Computed properties of Ta2AuLi (Pmmm)

Ta2AuLi was derived from Ta2AuAg (Pmmm; itself made from TaAu by substitution) by replacing Ag by Li.

We optimised the atoms and lattice with plane-wave PBE in VASP, keeping the symmetry. For comparison we relaxed it with the machine-learned potential MACE-MPA-0.

Computing times, on virtual CPUs of a shared server
Method | k-points | One run
PBE (VASP) | 14×9×7 | 72 s on 1 CPU
MACE-MPA-0 | n/a | under 1 s on 1 CPU
One run is the wall time to compute the 4-atom cell from scratch, at fixed geometry with those k-points, plus any analysis of its bands, orbitals and charges, which differs between methods.

A machine-learned potential finds that this structure, once disturbed, distorts and gains at least 102 meV per atom. The density of states is a broadened average over interpolated bands, and can be 20% or more from the value at the Fermi level itself. The Fermi velocity is from interpolated bands, which at times puts it 10 to 20% too low.

The crystal is orthorhombic (Pmmm). Its primitive cell in fractional coordinates:
a, b, c = 2.871, 4.235, 5.526 Å; α, β, γ = 90°, 90°, 90°
Li 0 0 0.5
Ta 0.5 0.5 0.2546
Ta 0.5 0.5 0.7454
Au 0 0 0

At 0 K, MACE-MPA-0 finds it unstable against strain. In PBE it is unstable against its elements.

Property | Method and value
Formation energy (eV/atom) | PBE gives 0.217, MACE-MPA-0 gives 0.182
Volume per atom (Å³) | PBE gives 16.80, MACE-MPA-0 gives 16.44
Density of states at E_F (states/eV per atom) | PBE gives 0.91
Mean Fermi velocity (10⁵ m/s) | PBE gives 3.9

It has no band gap in PBE, and the states at the Fermi level are mainly Ta d.